Monoclinic SnGeHf2Br12 from first principles

This crystal was derived from SnZrBr6 (C2/m) by replacing Zr by Hf, then replacing 50% of the Sn by Ge in an ordered pattern.

Method
VASP relaxed the cell in r2SCAN+rVV10, with PBE PAW potentials (Ge_d, Br, Sn_d, Hf_pv), a 500 eV cutoff, Gaussian smearing of 0.02 eV. That geometry also served for the hybrid HSE06 (VASP), GLLB-SC (GPAW) and WC (GPAW).

Computing times, on virtual CPUs of a shared Intel Xeon server
Method | k-points | One run
r2SCAN+rVV10 (VASP) | 4×3×3 | not given
WC (GPAW) | 4×3×3 | 7.3 min on 2 CPUs
GLLB-SC (GPAW) | 4×3×3 | 4 min on 2 CPUs
MS0 (VASP) | 4×3×3 | not given
sX-LDA (VASP) | 2×2×2 | not given
HSE06 (VASP) | 2×2×2 | not given
One run is the wall time to compute the 16-atom cell from scratch, at fixed geometry with those k-points, plus any analysis of its bands, orbitals and charges, which differs between methods.

The formation energy's elemental references include the Br2 molecule.

Properties
Band gap (eV): r2SCAN+rVV10 gives 2.53, HSE06 gives 3.07, GLLB-SC gives 3.58, WC gives 2.23
Formation energy (eV/atom): r2SCAN+rVV10 gives −1.452
Volume per atom (Å³): r2SCAN+rVV10 gives 31.48

In r2SCAN+rVV10 the gap is nearly direct in this ordered cell; the valence edge is mainly Br p; the conduction edge is mainly Hf d.

Structure
data_SnGeHf2Br12
_symmetry_space_group_name_H-M 'C2/m'
_symmetry_Int_Tables_number 12
_cell_length_a 13.196
_cell_length_b 11.477
_cell_length_c 6.798
_cell_angle_alpha 90
_cell_angle_beta 101.92
_cell_angle_gamma 90
loop_
_atom_site_label
_atom_site_fract_x
_atom_site_fract_y
_atom_site_fract_z
Br1 0.3691 0 0.6139
Br2 0.8578 0 0.1058
Br3 0.3752 0.1598 0.142
Br4 0.1392 0.1625 0.3536
Hf1 0.2569 0 0.2537
Ge1 0 0.5 0
Sn1 0 0 0.5

Hf has 6 Br at 2.59 to 2.62 Å; Sn has 6 Br at 2.93 to 2.94 Å; Ge has 6 Br at 2.77 to 2.83 Å.